Relaxed structures: Hf2Au

In Hf2Au, every Au atom was replaced by Cu, Pd or Ag. Each began in the structure of Hf2Au, and the atoms and the lattice relaxed within its symmetry.

Hf2Au (I4/mmm), relaxed in PBEsol (VASP):
{"group": "I4/mmm", "cell": {"a": 3.206, "c": 11.519}, "sites": [["Au", "2a", 0, 0, 0], ["Hf", "4e", 0, 0, 0.3381]]}

Hf2Au (I4/mmm), relaxed in r2SCAN+rVV10 (VASP):
{"group": "I4/mmm", "cell": {"a": 3.214, "c": 11.624}, "sites": [["Au", "2a", 0, 0, 0], ["Hf", "4e", 0, 0, 0.3381]]}

Hf2Au (I4/mmm), relaxed in LDA (SIESTA):
{"group": "I4/mmm", "cell": {"a": 3.172, "c": 11.401}, "sites": [["Au", "2a", 0, 0, 0], ["Hf", "4e", 0, 0, 0.3377]]}

Hf2Cu (I4/mmm), relaxed in PBEsol (VASP):
{"group": "I4/mmm", "cell": {"a": 3.134, "c": 11.006}, "sites": [["Cu", "2a", 0, 0, 0], ["Hf", "4e", 0, 0, 0.344]]}

Hf2Pd (I4/mmm), relaxed in PBEsol (VASP):
{"group": "I4/mmm", "cell": {"a": 3.255, "c": 10.601}, "sites": [["Hf", "4e", 0, 0, 0.3421], ["Pd", "2a", 0, 0, 0]]}

Hf2Ag (I4/mmm), relaxed in PBEsol (VASP):
{"group": "I4/mmm", "cell": {"a": 3.174, "c": 11.811}, "sites": [["Ag", "2a", 0, 0, 0], ["Hf", "4e", 0, 0, 0.3355]]}

Hf2Ag (I4/mmm), relaxed in r2SCAN+rVV10 (VASP):
{"group": "I4/mmm", "cell": {"a": 3.192, "c": 11.872}, "sites": [["Ag", "2a", 0, 0, 0], ["Hf", "4e", 0, 0, 0.3356]]}

Hf2Ag (I4/mmm), relaxed in LDA (SIESTA):
{"group": "I4/mmm", "cell": {"a": 3.139, "c": 11.661}, "sites": [["Ag", "2a", 0, 0, 0], ["Hf", "4e", 0, 0, 0.3355]]}

Hf2Pd (I4/mmm), held on the lattice of Hf2Au, relaxed in PBEsol (VASP):
{"group": "I4/mmm", "cell": {"a": 3.206, "c": 11.519}, "sites": [["Hf", "4e", 0, 0, 0.3417], ["Pd", "2a", 0, 0, 0]]}
